ErFe4C4 (P42/nmc)

The starting structure is that of TbRh4B4 (P42/nmc), with Tb replaced by Er, Rh replaced by Fe, and B replaced by C.

VASP relaxed the atoms and the lattice in PBE, with PBE PAW potentials (C, Fe_pv, Er_3), a 520 eV cutoff, Gaussian smearing of 0.1 eV and 6×6×4 k-points along the computed cell's own vectors. The spins are collinear and spin–orbit coupling is left out, so no moment has an orbital part. An atom's moment is the part within a sphere round it, so the atoms' moments needn't add up to the cell's. In a test, a search of spin orders like the one below ended with antiparallel spins for three in four known antiferromagnets, and with parallel ones for seven in eight ferromagnets.

Computing times, on virtual CPUs of a shared Intel Xeon server
Method | k-points | Work | Runs | Total CPU time
PBE (VASP) | 6×6×4 | 1 cell of 18 atoms, relaxed | 5 | 96 min
A total includes any relaxation, mostly from another method's geometry, and further runs for band edges, spin states, other properties or references, whose cells and meshes can differ.

The 4f electrons of Er are frozen in the core, as in Er³⁺, so no computed moment includes theirs. By Hund's rules the free ion has 9 μB, from spin and orbit together, and a crystal's field can lower that. The PBE formation energy is against the pure elements, each relaxed by the same method, and has no fitted corrections. In a test on known compounds, such values lay typically 0.05 eV per atom from measured enthalpies, and over 0.18 in one case of ten.

The crystal is tetragonal, P42/nmc (No. 137, origin choice 1), with a = 4.842 Å, c = 6.905 Å. These and the sites are of the conventional cell, and the computed one has 18 atoms.

Element | Site | Position | Spin moment in PBE, without the 4f electrons of Er (μB)
C | 8g | 0.3434, 0, 0.3524 | 0.00
Fe | 8g | 0, 0.2449, 0.3598 | 0.27
Er | 2a | 0, 0, 0 | −0.02

Net spin moment of the 18-atom cell, without the 4f electrons of Er: PBE gives 2.05 μB
Formation energy: PBE gives 0.112 eV/atom
Volume: PBE gives 8.99 Å³ per atom

In PBE the state given has parallel spins, and no gap or one of under 0.1 eV. Its spins started with sizes of 3 μB on Fe. The crystal was first relaxed from a start with parallel spins, and two other patterns of signs were then tried at that geometry. The first state is the one given. The nearest other had no atom with a moment of 0.1 μB or more, with a net moment of 0.00 μB for this cell, and lay within 1 meV per atom of Fe of it, above or below. So small a difference leaves the true order open. The relaxation kept the symmetry of the atoms and their starting spins. Any distortions of under 0.02 Å were then averaged out.

As the formation energy is positive, the crystal is unstable against its elements in this method.